Relaxed structures: LaHfRh2

Films of LaHfRh2 with (110) faces were cut to different thicknesses. Each has the bulk's composition, and bare surfaces. Indices refer to the conventional cell of the ordered crystal (P4/mmm). The in-plane lattice was held at the bulk's, and all atoms relaxed.

LaHfRh2 (P4/mmm), relaxed in r2SCAN+SOC:
{"group": "P4/mmm", "cell": {"a": 3.277, "c": 7.372}, "sites": [["Hf", "1b", 0, 0, 0.5], ["La", "1a", 0, 0, 0], ["Rh", "2h", 0.5, 0.5, 0.2968]]}

The (110) surface of LaHfRh2 (P4/mmm), 4.6 Å film, relaxed in r2SCAN:
8
Lattice="7.3687 0 0 0 4.6373 0 0 0 15.3054" pbc="T T F"
La 0 2.319 6.258
Hf 3.684 2.319 6.529
Rh 2.116 0 6.759
Rh 5.253 0 6.759
Rh 2.116 2.319 8.546
Rh 5.253 2.319 8.546
Hf 3.684 0 8.777
La 0 0 9.048

The (110) surface of LaHfRh2 (P4/mmm), 4.6 Å film, relaxed in PBEsol:
8
Lattice="7.2815 0 0 0 4.5989 0 0 0 15.3054" pbc="T T F"
La 0 2.299 6.272
Hf 3.641 2.299 6.525
Rh 2.067 0 6.771
Rh 5.215 0 6.771
Rh 2.067 2.299 8.534
Rh 5.215 2.299 8.534
Hf 3.641 0 8.78
La 0 0 9.034

The (110) surface of LaHfRh2 (P4/mmm), 4.6 Å film, relaxed in r2SCAN+SOC:
8
Lattice="7.3716 0 0 0 4.6349 0 0 0 15.3054" pbc="T T F"
La 0 2.317 6.257
Hf 3.686 2.317 6.529
Rh 2.118 0 6.757
Rh 5.254 0 6.757
Rh 2.118 2.317 8.548
Rh 5.254 2.317 8.548
Hf 3.686 0 8.777
La 0 0 9.048

The (110) surface of LaHfRh2 (P4/mmm), 6.9 Å film, relaxed in r2SCAN:
12
Lattice="7.3687 0 0 0 4.6373 0 0 0 17.6108" pbc="T T F"
La 0 2.319 6.046
Hf 3.684 2.319 6.585
Rh 2.11 0 6.675
Rh 5.258 0 6.675
La 0 0 8.805
Hf 3.684 0 8.805
Rh 2.149 2.319 8.805
Rh 5.22 2.319 8.805
Rh 2.11 0 10.936
Rh 5.258 0 10.936
Hf 3.684 2.319 11.025
La 0 2.319 11.565

The (110) surface of LaHfRh2 (P4/mmm), 6.9 Å film, relaxed in PBEsol:
12
Lattice="7.2815 0 0 0 4.5989 0 0 0 17.6108" pbc="T T F"
La 0 2.299 6.093
Hf 3.641 2.299 6.592
Rh 2.064 0 6.692
Rh 5.218 0 6.692
La 0 0 8.805
Hf 3.641 0 8.805
Rh 2.103 2.299 8.805
Rh 5.178 2.299 8.805
Rh 2.064 0 10.918
Rh 5.218 0 10.918
Hf 3.641 2.299 11.018
La 0 2.299 11.518

The (110) surface of LaHfRh2 (P4/mmm), 6.9 Å film, relaxed in r2SCAN+SOC:
12
Lattice="7.3716 0 0 0 4.6349 0 0 0 17.6108" pbc="T T F"
La 0 2.317 6.046
Hf 3.686 2.317 6.586
Rh 2.115 0 6.675
Rh 5.257 0 6.675
La 0 0 8.805
Hf 3.686 0 8.805
Rh 2.149 2.317 8.805
Rh 5.223 2.317 8.805
Rh 2.115 0 10.935
Rh 5.257 0 10.935
Hf 3.686 2.317 11.025
La 0 2.317 11.565

The (110) surface of LaHfRh2 (P4/mmm), 9.2 Å film, relaxed in r2SCAN:
16
Lattice="7.3687 0 0 0 4.6373 0 0 0 19.9162" pbc="T T F"
La 0 2.319 5.955
Hf 3.684 2.319 6.568
Rh 2.119 0 6.685
Rh 5.25 0 6.685
La 0 0 8.666
Hf 3.684 0 8.82
Rh 2.151 2.319 8.757
Rh 5.218 2.319 8.757
Hf 3.684 2.319 11.096
Rh 2.151 0 11.159
Rh 5.218 0 11.159
La 0 2.319 11.25
Rh 2.119 2.319 13.232
Rh 5.25 2.319 13.232
Hf 3.684 0 13.348
La 0 0 13.962

The (110) surface of LaHfRh2 (P4/mmm), 9.2 Å film, relaxed in PBEsol:
16
Lattice="7.2815 0 0 0 4.5989 0 0 0 19.9162" pbc="T T F"
La 0 2.299 6.028
Hf 3.641 2.299 6.581
Rh 2.074 0 6.712
Rh 5.208 0 6.712
La 0 0 8.705
Hf 3.641 0 8.832
Rh 2.108 2.299 8.76
Rh 5.173 2.299 8.76
Hf 3.641 2.299 11.084
Rh 2.108 0 11.156
Rh 5.173 0 11.156
La 0 2.299 11.211
Rh 2.074 2.299 13.204
Rh 5.208 2.299 13.204
Hf 3.641 0 13.335
La 0 0 13.888

The (110) surface of LaHfRh2 (P4/mmm), 9.2 Å film, relaxed in r2SCAN+SOC:
16
Lattice="7.3716 0 0 0 4.6349 0 0 0 19.9162" pbc="T T F"
La 0 2.317 5.955
Hf 3.686 2.317 6.569
Rh 2.123 0 6.686
Rh 5.249 0 6.686
La 0 0 8.666
Hf 3.686 0 8.822
Rh 2.152 2.317 8.759
Rh 5.219 2.317 8.759
Hf 3.686 2.317 11.095
Rh 2.152 0 11.157
Rh 5.219 0 11.157
La 0 2.317 11.25
Rh 2.123 2.317 13.23
Rh 5.249 2.317 13.23
Hf 3.686 0 13.347
La 0 0 13.961
